Relaxed structures: HfZrSi2

The outermost plane of Zr on both faces of a (001) film of HfZrSi2 was replaced by Sc, Ti or Nb. The film has 32 atoms in its cell. They relaxed, at the in-plane lattice that an earlier step gave it.

A (001) film of HfZrSi2, about 12 Å thick (on the ordered crystal's own axes), relaxed in PBEsol:
32
Lattice="6.4523 0 0 0 6.8824 0 0 0 24.476" pbc="T T F"
Zr 3.647 2.959 6.725
Hf 0.417 3.919 6.814
Si 1.584 1.418 7.215
Si 4.808 5.486 7.184
Si 5.752 1.851 7.876
Si 2.551 5.024 7.872
Hf 3.632 0.516 8.825
Zr 0.412 6.359 8.829
Zr 4.721 3.937 9.546
Hf 1.492 2.948 9.555
Si 5.839 1.447 10.352
Si 2.631 5.432 10.358
Si 3.584 2.018 11.053
Si 0.364 4.866 11.063
Zr 1.482 0.512 11.838
Hf 4.706 6.374 11.841
Zr 5.782 2.929 12.638
Hf 2.559 3.95 12.635
Si 3.681 1.423 13.423
Si 0.448 5.458 13.413
Si 1.425 1.994 14.124
Si 4.633 4.892 14.117
Hf 5.773 0.493 14.921
Zr 2.544 6.387 14.93
Zr 0.4 3.965 15.647
Hf 3.632 2.925 15.651
Si 1.512 1.59 16.6
Si 4.713 5.299 16.604
Si 5.681 2.023 17.261
Si 2.457 4.838 17.292
Hf 0.395 6.405 17.662
Zr 3.617 0.482 17.751

A (001) film of HfZrSi2, about 12 Å thick (on the ordered crystal's own axes), with Sc for the outermost Zr, relaxed in PBEsol:
32
Lattice="6.4523 0 0 0 6.8824 0 0 0 24.0274" pbc="T T F"
Sc 3.657 2.961 6.435
Hf 0.411 3.931 6.598
Si 1.575 1.452 7.006
Si 4.808 5.492 6.972
Si 5.75 1.859 7.67
Si 2.555 4.995 7.662
Hf 3.626 0.5 8.613
Zr 0.418 6.368 8.603
Hf 1.492 2.946 9.335
Zr 4.727 3.937 9.336
Si 5.84 1.445 10.133
Si 2.631 5.425 10.135
Si 3.578 2.018 10.828
Si 0.366 4.869 10.837
Zr 1.483 0.514 11.621
Hf 4.7 6.372 11.61
Zr 5.781 2.927 12.406
Hf 2.564 3.952 12.418
Si 3.687 1.423 13.2
Si 0.446 5.454 13.191
Si 1.425 1.996 13.895
Si 4.633 4.898 13.892
Hf 5.773 0.495 14.693
Zr 2.538 6.386 14.691
Hf 3.638 2.941 15.415
Zr 0.394 3.955 15.425
Si 1.515 1.582 16.357
Si 4.71 5.328 16.365
Si 5.69 1.989 17.021
Si 2.457 4.831 17.056
Hf 0.401 6.392 17.43
Sc 3.608 0.48 17.592

A (001) film of HfZrSi2, about 12 Å thick (on the ordered crystal's own axes), with Ti for the outermost Zr, relaxed in PBEsol:
32
Lattice="6.4523 0 0 0 6.8824 0 0 0 24.0274" pbc="T T F"
Hf 0.421 3.907 6.58
Ti 3.65 2.975 6.742
Si 1.628 1.469 7.002
Si 4.802 5.434 6.97
Si 5.747 1.847 7.627
Si 2.55 5.005 7.651
Hf 3.638 0.513 8.592
Zr 0.42 6.362 8.586
Hf 1.493 2.95 9.348
Zr 4.715 3.932 9.334
Si 5.842 1.442 10.121
Si 2.627 5.439 10.137
Si 3.585 2.011 10.831
Si 0.363 4.871 10.837
Zr 1.48 0.514 11.613
Hf 4.708 6.374 11.618
Zr 5.784 2.928 12.414
Hf 2.557 3.95 12.41
Si 3.679 1.43 13.197
Si 0.449 5.452 13.191
Si 1.422 1.999 13.906
Si 4.637 4.885 13.89
Hf 5.772 0.491 14.68
Zr 2.549 6.392 14.693
Hf 3.626 2.928 15.435
Zr 0.393 3.962 15.441
Si 1.518 1.594 16.401
Si 4.714 5.319 16.377
Si 5.637 1.972 17.026
Si 2.462 4.889 17.057
Ti 3.615 0.467 17.286
Hf 0.391 6.417 17.448

A (001) film of HfZrSi2, about 12 Å thick (on the ordered crystal's own axes), with Nb for the outermost Zr, relaxed in PBEsol:
32
Lattice="6.4523 0 0 0 6.8824 0 0 0 24.0274" pbc="T T F"
Hf 0.416 3.897 6.568
Nb 3.663 2.989 6.749
Si 1.63 1.456 6.992
Si 4.814 5.453 6.966
Si 5.761 1.825 7.607
Si 2.54 5.041 7.623
Hf 3.64 0.529 8.589
Zr 0.423 6.356 8.587
Hf 1.493 2.955 9.344
Zr 4.705 3.92 9.308
Si 5.843 1.444 10.119
Si 2.627 5.44 10.134
Si 3.587 2.013 10.836
Si 0.356 4.869 10.836
Zr 1.482 0.51 11.608
Hf 4.713 6.376 11.624
Zr 5.783 2.931 12.419
Hf 2.551 3.947 12.404
Si 3.678 1.428 13.191
Si 0.456 5.455 13.192
Si 1.422 1.997 13.908
Si 4.637 4.883 13.893
Hf 5.771 0.486 14.683
Zr 2.56 6.404 14.719
Hf 3.625 2.912 15.438
Zr 0.389 3.968 15.441
Si 1.504 1.616 16.42
Si 4.724 5.283 16.404
Si 5.634 1.986 17.035
Si 2.45 4.87 17.062
Nb 3.601 0.452 17.278
Hf 0.396 6.426 17.459
